Relaxed structures: Pt8Ag4Se15S

A second S atom was put on Se sites at different distances from the first, in S-doped Pt2AgSe4. All runs used one cell of 28 atoms, in which the atoms and the lattice relaxed.

Pt8Ag4Se15S (Pm), relaxed in r2SCAN:
{"group": "Pm", "cell": {"a": 7.624, "b": 7.569, "c": 10.724, "beta": 90.57}, "sites": [["Ag", "1a", 0.5032, 0, 0.2471], ["Ag", "1a", 0.9893, 0, 0.5046], ["Ag", "1b", 0.0275, 0.5, 0.7372], ["Ag", "1b", 0.4944, 0.5, 0.0038], ["Pt", "1a", 0.2461, 0, 0.8746], ["Pt", "1a", 0.7471, 0, 0.8744], ["Pt", "1b", 0.2524, 0.5, 0.3791], ["Pt", "1b", 0.7517, 0.5, 0.3765], ["Pt", "2c", 0.4966, 0.2538, 0.6248], ["Pt", "2c", 0.9997, 0.2505, 0.1254], ["S", "1b", 0.2936, 0.5, 0.6046], ["Se", "1a", 0.2194, 0, 0.1096], ["Se", "1a", 0.2747, 0, 0.6394], ["Se", "1a", 0.7096, 0, 0.6407], ["Se", "1a", 0.7814, 0, 0.1087], ["Se", "1b", 0.2184, 0.5, 0.1445], ["Se", "1b", 0.7255, 0.5, 0.6118], ["Se", "1b", 0.7788, 0.5, 0.1413], ["Se", "2c", 0.0006, 0.2792, 0.3628], ["Se", "2c", 0.4951, 0.2213, 0.861], ["Se", "2c", 0.5027, 0.2794, 0.3894], ["Se", "2c", 0.9987, 0.2228, 0.8876]]}

Pt8Ag4Se15S (Pm), relaxed in PBEsol:
{"group": "Pm", "cell": {"a": 7.564, "b": 7.512, "c": 10.629, "beta": 90.54}, "sites": [["Ag", "1a", 0.5029, 0, 0.2474], ["Ag", "1a", 0.9899, 0, 0.5043], ["Ag", "1b", 0.027, 0.5, 0.7374], ["Ag", "1b", 0.4944, 0.5, 0.0038], ["Pt", "1a", 0.2465, 0, 0.8746], ["Pt", "1a", 0.7474, 0, 0.8743], ["Pt", "1b", 0.252, 0.5, 0.3795], ["Pt", "1b", 0.7516, 0.5, 0.3763], ["Pt", "2c", 0.4963, 0.2541, 0.6249], ["Pt", "2c", 0.9997, 0.2506, 0.1253], ["S", "1b", 0.293, 0.5, 0.6051], ["Se", "1a", 0.2196, 0, 0.11], ["Se", "1a", 0.2749, 0, 0.639], ["Se", "1a", 0.7099, 0, 0.6402], ["Se", "1a", 0.7811, 0, 0.1091], ["Se", "1b", 0.2188, 0.5, 0.1443], ["Se", "1b", 0.7254, 0.5, 0.6122], ["Se", "1b", 0.7786, 0.5, 0.1407], ["Se", "2c", 0.0005, 0.279, 0.3629], ["Se", "2c", 0.4955, 0.2214, 0.8613], ["Se", "2c", 0.5024, 0.2793, 0.3891], ["Se", "2c", 0.9989, 0.2229, 0.8873]]}

Pt4Ag2Se7S (C2), close pair, relaxed in r2SCAN:
{"group": "C2", "cell": {"a": 10.702, "b": 10.731, "c": 10.678, "beta": 90.84}, "sites": [["Ag", "2a", 0, 0.506, 0], ["Ag", "2b", 0, 0.0108, 0.5], ["Ag", "4c", 0.2375, 0.7335, 0.2602], ["Pt", "4c", 0.1205, 0.6236, 0.6209], ["Pt", "4c", 0.1234, 0.877, 0.8743], ["Pt", "4c", 0.1255, 0.3777, 0.3768], ["Pt", "4c", 0.1267, 0.127, 0.126], ["S", "4c", 0.1047, 0.6018, 0.3951], ["Se", "4c", 0.1101, 0.1114, 0.8891], ["Se", "4c", 0.1121, 0.3853, 0.6127], ["Se", "4c", 0.1123, 0.8896, 0.1121], ["Se", "4c", 0.1366, 0.863, 0.6368], ["Se", "4c", 0.1374, 0.643, 0.8566], ["Se", "4c", 0.1408, 0.3638, 0.1402], ["Se", "4c", 0.1447, 0.1447, 0.3621]]}

Pt4Ag2Se7S (C2), close pair, relaxed in PBEsol:
{"group": "C2", "cell": {"a": 10.621, "b": 10.642, "c": 10.587, "beta": 90.79}, "sites": [["Ag", "2a", 0, 0.5059, 0], ["Ag", "2b", 0, 0.0102, 0.5], ["Ag", "4c", 0.2377, 0.7341, 0.2602], ["Pt", "4c", 0.1204, 0.6238, 0.6206], ["Pt", "4c", 0.1237, 0.8767, 0.8744], ["Pt", "4c", 0.1255, 0.3782, 0.3765], ["Pt", "4c", 0.1265, 0.1268, 0.1261], ["S", "4c", 0.1048, 0.6023, 0.3947], ["Se", "4c", 0.1105, 0.1115, 0.8887], ["Se", "4c", 0.1122, 0.8894, 0.1123], ["Se", "4c", 0.1122, 0.3856, 0.613], ["Se", "4c", 0.1368, 0.8629, 0.6367], ["Se", "4c", 0.1375, 0.6425, 0.8569], ["Se", "4c", 0.1406, 0.3637, 0.1398], ["Se", "4c", 0.1445, 0.1445, 0.3623]]}

Pt4Ag2Se7S (P1), middle pair, relaxed in r2SCAN:
28
Lattice="5.3486 0.0378 -5.3633 5.349 0.0372 5.3636 -0.0749 -10.6845 0.0008" pbc="T T T"
Se 6.5 -1.135 -4.154
Pt 6.603 -9.295 -4.004
Se 3.832 -3.843 -3.859
Ag 7.989 -2.625 -2.631
Ag 2.714 -7.906 -2.477
S 6.821 -9.092 -1.593
Se 1.473 -3.849 -1.502
Se 3.842 -1.491 -1.489
Pt 9.244 -9.276 -1.358
Pt 6.613 -6.672 -1.35
Pt 3.996 -4.025 -1.324
Se 6.507 -4.164 -1.158
Se 9.484 -1.105 -1.152
S 4.194 -6.46 -1.111
Ag 5.39 -10.547 -0.185
Se 9.405 -9.414 1.219
Se 6.519 -6.52 1.213
Se 4.141 -4.146 1.204
Pt 3.976 -6.664 1.296
Pt 6.661 -3.98 1.35
Se 3.799 -9.193 1.438
Pt 9.326 -1.271 1.364
Se 1.43 -6.815 1.457
Se 6.802 -1.437 1.487
Se 3.768 -6.815 3.796
Pt 6.663 -1.286 4.033
Se 6.416 -9.448 4.218
Ag 5.272 -5.324 5.288

Pt4Ag2Se7S (P1), middle pair, relaxed in PBEsol:
28
Lattice="5.3098 0.0338 -5.3191 5.311 0.0339 5.3202 -0.0677 -10.5945 0.0001" pbc="T T T"
Se 6.455 -1.133 -4.122
Pt 6.563 -9.223 -3.966
Se 3.806 -3.815 -3.829
Ag 7.932 -2.61 -2.612
Ag 2.702 -7.838 -2.467
S 6.776 -9.025 -1.574
Se 1.462 -3.819 -1.488
Se 3.819 -1.48 -1.475
Pt 9.181 -9.204 -1.345
Pt 6.564 -6.625 -1.337
Pt 3.968 -3.997 -1.315
Se 6.462 -4.131 -1.153
S 4.164 -6.411 -1.105
Se 9.418 -1.105 -1.148
Ag 5.357 -10.465 -0.175
Se 9.346 -9.337 1.207
Se 6.474 -6.469 1.203
Se 4.113 -4.109 1.194
Pt 3.95 -6.61 1.283
Pt 6.615 -3.948 1.337
Se 3.779 -9.121 1.43
Se 1.425 -6.756 1.449
Pt 9.262 -1.266 1.351
Se 6.756 -1.425 1.473
Se 3.745 -6.756 3.769
Pt 6.618 -1.277 3.998
Se 6.379 -9.366 4.181
Ag 5.239 -5.283 5.251

Pt4Ag2Se7S (C2), far pair, relaxed in r2SCAN:
{"group": "C2", "cell": {"a": 10.691, "b": 10.742, "c": 10.684, "beta": 90.77}, "sites": [["Ag", "2a", 0, 0.9714, 0], ["Ag", "2b", 0, 0.4964, 0.5], ["Ag", "4c", 0.2475, 0.2582, 0.7508], ["Pt", "4c", 0.124, 0.1242, 0.3741], ["Pt", "4c", 0.1257, 0.8745, 0.6286], ["Pt", "4c", 0.127, 0.6302, 0.875], ["Pt", "4c", 0.1273, 0.3763, 0.1245], ["S", "4c", 0.1455, 0.8547, 0.857], ["Se", "4c", 0.1082, 0.397, 0.8898], ["Se", "4c", 0.1099, 0.8906, 0.3918], ["Se", "4c", 0.1112, 0.6157, 0.1114], ["Se", "4c", 0.1117, 0.1107, 0.6115], ["Se", "4c", 0.1353, 0.1367, 0.1363], ["Se", "4c", 0.139, 0.3581, 0.3592], ["Se", "4c", 0.1404, 0.6391, 0.6396]]}

Pt4Ag2Se7S (C2), far pair, relaxed in PBEsol:
{"group": "C2", "cell": {"a": 10.609, "b": 10.656, "c": 10.593, "beta": 90.71}, "sites": [["Ag", "2a", 0, 0.9726, 0], ["Ag", "2b", 0, 0.4968, 0.5], ["Ag", "4c", 0.2479, 0.2579, 0.7505], ["Pt", "4c", 0.124, 0.1243, 0.3742], ["Pt", "4c", 0.1256, 0.8747, 0.6291], ["Pt", "4c", 0.1267, 0.6303, 0.8751], ["Pt", "4c", 0.1278, 0.3761, 0.1243], ["S", "4c", 0.145, 0.8549, 0.8575], ["Se", "4c", 0.1081, 0.3965, 0.8893], ["Se", "4c", 0.1102, 0.8904, 0.3918], ["Se", "4c", 0.1113, 0.6151, 0.1118], ["Se", "4c", 0.1118, 0.1108, 0.6118], ["Se", "4c", 0.1355, 0.1367, 0.136], ["Se", "4c", 0.1389, 0.3585, 0.3595], ["Se", "4c", 0.1403, 0.6392, 0.6393]]}
